Relaxed structures: Cs2V5O13

In Cs2V5O13, one O atom in 26 (site 4 of 4) was replaced by S or Cl. All runs used one cell of 40 atoms, in which the atoms and the lattice relaxed.

Cs2V5O13 (I4mm), spin-polarized, relaxed in HSE06:
{"group": "I4mm", "cell": {"a": 7.88, "c": 12.302}, "sites": [["Cs", "4b", 0, 0.5, 0.4999], ["O", "2a", 0, 0, 0.0113], ["O", "8c", 0.1696, 0.1696, 0.8432], ["O", "8c", 0.2276, 0.2276, 0.6318], ["O", "8d", 0, 0.261, 0.2732], ["V", "2a", 0, 0, 0.8836], ["V", "8c", 0.2191, 0.2191, 0.2515]]}

S substituting for O (site 4 of 4) in Cs2V5O13 (I4mm), 1 in 26, spin-polarized, relaxed in HSE06:
40
Lattice="0 8.1214 0 7.8807 0 -0.1098 0.1631 0 -12.5916" pbc="T T T"
Cs 4.066 0 -12.619
V 7.97 0 -11.16
O 6.626 1.358 -10.679
O 6.626 6.763 -10.679
O 1.414 1.362 -10.567
O 1.414 6.759 -10.567
O 6.093 4.061 -10.034
O 4.039 2.019 -9.86
O 1.956 4.061 -9.876
O 4.039 6.102 -9.86
V 5.769 2.349 -9.633
V 5.769 5.772 -9.633
V 2.312 2.339 -9.545
V 2.312 5.782 -9.545
O 6.184 2.047 -8.128
O 6.184 6.075 -8.128
O 1.971 1.984 -8.035
O 1.971 6.138 -8.035
Cs 4.187 0 -6.645
Cs 0.19 4.061 -6.283
O 3.798 4.061 -6.315
V 4.006 4.061 -4.759
O 5.363 2.693 -4.434
O 5.363 5.429 -4.434
O 2.7 2.823 -4.051
O 2.7 5.298 -4.051
O 6.005 0 -3.807
S 2.714 0 -3.463
V 6.207 1.713 -3.363
O 0.055 2.104 -3.428
O 0.055 6.018 -3.428
V 6.207 6.408 -3.363
V 1.763 1.958 -2.99
V 1.763 6.163 -2.99
O 5.737 1.998 -1.872
O 5.737 6.123 -1.872
O 2.028 2.356 -1.474
O 2.028 5.765 -1.474
O 7.813 0 -0.134
Cs 7.707 4.061 -0.127

S substituting for O (site 4 of 4) in Cs2V5O13 (I4mm), 1 in 26, spin-polarized, relaxed in PBEsol:
40
Lattice="0 8.03 0 7.7836 0 -0.1016 0.1569 0 -11.9606" pbc="T T T"
Cs 4.005 0 -11.924
V 7.876 0 -10.706
O 6.567 1.321 -10.237
O 6.567 6.709 -10.237
O 1.386 1.324 -10.143
O 1.386 6.706 -10.143
O 6.052 4.015 -9.472
O 3.992 1.942 -9.291
O 1.894 4.015 -9.334
O 3.992 6.088 -9.291
V 5.729 2.292 -9.111
V 5.729 5.738 -9.111
V 2.255 2.286 -9.035
V 2.255 5.744 -9.035
O 6.202 1.93 -7.617
O 6.202 6.1 -7.617
O 1.844 1.872 -7.539
O 1.844 6.158 -7.539
Cs 4.113 0 -6.318
O 3.76 4.015 -6.217
Cs 0.178 4.015 -5.942
V 3.953 4.015 -4.638
O 5.275 2.688 -4.311
O 5.275 5.342 -4.311
O 2.681 2.791 -3.983
O 2.681 5.239 -3.983
O 5.919 0 -3.603
O 7.822 2.154 -3.273
O 7.822 5.876 -3.273
S 2.692 0 -3.238
V 6.097 1.721 -3.165
V 6.097 6.309 -3.165
V 1.768 1.972 -2.812
V 1.768 6.058 -2.812
O 5.554 2.038 -1.685
O 5.554 5.992 -1.685
O 2.118 2.426 -1.31
O 2.118 5.604 -1.31
O 7.725 0 -0.334
Cs 7.594 4.015 -0.146

S substituting for O (site 4 of 4) in Cs2V5O13 (I4mm), 1 in 26, spin-polarized, relaxed in r2SCAN:
40
Lattice="0 8.051 0 7.7878 0 -0.1035 0.1594 0 -12.0002" pbc="T T T"
Cs 3.995 0 -11.941
V 7.878 0 -10.766
O 6.548 1.341 -10.288
O 6.548 6.71 -10.288
O 1.396 1.344 -10.176
O 1.396 6.707 -10.176
O 6.053 4.026 -9.484
O 3.991 1.954 -9.293
O 1.891 4.026 -9.338
O 3.991 6.098 -9.293
V 2.248 2.29 -9.053
V 5.735 2.295 -9.141
V 2.248 5.761 -9.053
V 5.735 5.756 -9.141
O 6.232 1.916 -7.663
O 6.232 6.136 -7.663
O 1.824 1.863 -7.569
O 1.824 6.188 -7.569
Cs 4.128 0 -6.333
O 3.792 4.026 -6.264
Cs 0.158 4.026 -5.95
V 3.965 4.026 -4.684
O 5.301 2.676 -4.335
O 5.301 5.375 -4.335
O 2.67 2.796 -4.013
O 2.67 5.256 -4.013
O 5.97 0 -3.605
S 2.646 0 -3.257
V 6.105 1.73 -3.171
O 7.828 2.2 -3.231
O 7.828 5.851 -3.231
V 6.105 6.322 -3.171
V 1.779 1.999 -2.82
V 1.779 6.052 -2.82
O 5.519 2.042 -1.711
O 5.519 6.009 -1.711
O 2.167 2.458 -1.334
O 2.167 5.593 -1.334
O 7.736 0 -0.352
Cs 7.586 4.026 -0.151
